Relaxed structures: Pt2Si

A uniaxial stress strained Pt2Si along [100]. Positive strain is tensile. The atoms and the rest of the lattice relaxed, so that the only stress is the imposed one.

Pt2Si (I4/mmm), +1.2% uniaxial strain along [100], relaxed in PBEsol (VASP):
{"group": "Immm", "cell": {"a": 3.905, "b": 3.977, "c": 5.923}, "sites": [["Pt", "4j", 0, 0.5, 0.2489], ["Si", "2a", 0, 0, 0]]}

Pt2Si (I4/mmm), +2.4% uniaxial strain along [100], relaxed in PBEsol (VASP):
{"group": "Immm", "cell": {"a": 3.88, "b": 4.024, "c": 5.909}, "sites": [["Pt", "4j", 0, 0.5, 0.2478], ["Si", "2a", 0, 0, 0]]}

Pt2Si (I4/mmm), +3.6% uniaxial strain along [100], relaxed in PBEsol (VASP):
{"group": "Immm", "cell": {"a": 3.85, "b": 4.071, "c": 5.904}, "sites": [["Pt", "4j", 0, 0.5, 0.2467], ["Si", "2a", 0, 0, 0]]}

Pt2Si (I4/mmm), +3.6% uniaxial strain along [100], other dimensions held, relaxed in PBEsol (VASP):
{"group": "Immm", "cell": {"a": 3.93, "b": 4.071, "c": 5.943}, "sites": [["Pt", "4j", 0, 0.5, 0.2482], ["Si", "2a", 0, 0, 0]]}
